Relaxed structures: Mg3SeTe2

In Mg3SeTe2, one Mg atom in 18 (next to 1 Se and 3 Te) was replaced by Ga or In. All runs used one cell of 36 atoms, in which the atoms and the lattice relaxed.

Ga substituting for Mg (next to 1 Se and 3 Te) in Mg3SeTe2 (P63mc), 1 in 18, spin-polarized, relaxed in PBE (VASP):
{"group": "P31m", "cell": {"a": 7.777, "c": 21.927}, "sites": [["Ga", "1a", 0, 0, 0.8397], ["Mg", "1a", 0, 0, 0.1662], ["Mg", "1a", 0, 0, 0.4914], ["Mg", "2b", "1/3", "2/3", 0.1672], ["Mg", "2b", "1/3", "2/3", 0.4904], ["Mg", "2b", "1/3", "2/3", 0.8426], ["Mg", "3c", 0, 0.3326, 0.3419], ["Mg", "3c", 0, 0.3337, 0.9924], ["Mg", "3c", 0, 0.3346, 0.6651], ["Se", "1a", 0, 0, 0.9612], ["Se", "2b", "1/3", "2/3", 0.9606], ["Se", "3c", 0, 0.3327, 0.46], ["Te", "1a", 0, 0, 0.2949], ["Te", "1a", 0, 0, 0.6206], ["Te", "2b", "1/3", "2/3", 0.2958], ["Te", "2b", "1/3", "2/3", 0.6194], ["Te", "3c", 0, 0.3339, 0.121], ["Te", "3c", 0, 0.3374, 0.7943]]}

In substituting for Mg (next to 1 Se and 3 Te) in Mg3SeTe2 (P63mc), 1 in 18, spin-polarized, relaxed in PBE (VASP):
{"group": "P31m", "cell": {"a": 7.797, "c": 22.045}, "sites": [["In", "1a", 0, 0, 0.8392], ["Mg", "1a", 0, 0, 0.1659], ["Mg", "1a", 0, 0, 0.4917], ["Mg", "2b", "1/3", "2/3", 0.1692], ["Mg", "2b", "1/3", "2/3", 0.4884], ["Mg", "2b", "1/3", "2/3", 0.8436], ["Mg", "3c", 0, 0.331, 0.3419], ["Mg", "3c", 0, 0.3352, 0.995], ["Mg", "3c", 0, 0.3373, 0.6626], ["Se", "1a", 0, 0, 0.968], ["Se", "2b", "1/3", "2/3", 0.9613], ["Se", "3c", 0, 0.3316, 0.4594], ["Te", "1a", 0, 0, 0.2943], ["Te", "1a", 0, 0, 0.6207], ["Te", "2b", "1/3", "2/3", 0.297], ["Te", "2b", "1/3", "2/3", 0.6166], ["Te", "3c", 0, 0.3359, 0.1229], ["Te", "3c", 0, 0.3541, 0.7909]]}
